Relaxed structures: LuScTa2O8

One point defect at a time was put into LuScTa2O8: Ta vacancy (site 1 of 2); Ta interstitial. The perfect cell has 24 atoms. Its lattice was held, and the atoms relaxed.

A neutral Ta vacancy (site 1 of 2) in LuScTa2O8 (P2), 24-atom cell, spin-polarized, relaxed in PBEsol (VASP):
23
Lattice="-4.5292 0 -5.2674 5.2447 0 -4.9997 4.8869 -5.6781 0.1339" pbc="T T T"
O 4.398 -5.111 -9.365
O 1.695 -0.596 -8.586
Ta 2.909 -1.783 -7.706
Sc 5.424 -4.732 -7.566
O 4.368 -3.034 -6.788
O -0.622 -0.596 -6.815
O 1.796 -2.371 -6.319
O 1.494 -5.327 -6.155
O 6.449 -5.111 -5.768
Lu 5.077 -1.251 -5.12
Lu 0.526 -1.251 -5.013
Ta 7.688 -3.951 -4.933
O -1.162 -2.312 -4.26
O 4.109 -5.327 -3.978
O 3.806 -2.371 -3.815
O 6.505 -3.386 -3.472
O 1.234 -3.034 -3.345
O 1.543 -0.433 -3.193
Sc 5.066 -4.387 -2.433
Ta 2.694 -1.783 -2.427
O -1.185 -0.433 -1.941
O 3.626 -3.386 -1.394
O 1.519 -2.312 -0.874

A neutral Ta interstitial in LuScTa2O8 (P2), 24-atom cell, spin-polarized, relaxed in PBEsol (VASP):
25
Lattice="-4.5292 0 -5.2674 5.2447 0 -4.9997 4.8869 -5.6781 0.1339" pbc="T T T"
O 4.535 -5.079 -9.303
O 1.857 -0.591 -8.249
Sc 5.462 -4.599 -7.526
Ta 2.959 -1.945 -7.521
O -0.707 -0.591 -7.071
O 3.977 -3.501 -6.562
O 4.293 -0.701 -6.617
O 1.702 -5.126 -5.94
O 1.697 -2.365 -5.949
O 6.388 -5.079 -5.748
Lu 0.075 -1.125 -5.194
Ta 2.839 -3.928 -5.026
Ta 2.839 -0.786 -5.026
Ta 7.726 -3.833 -4.892
Lu 5.604 -1.125 -4.858
O 3.977 -5.126 -4.111
O 3.981 -2.365 -4.103
O -1.07 -2.38 -4.029
O 1.701 -3.501 -3.49
O 6.466 -3.431 -3.353
O 1.386 -0.701 -3.435
Ta 2.72 -1.945 -2.531
Sc 5.104 -4.78 -2.392
O 3.742 -3.431 -1.432
O 1.504 -2.38 -1.023
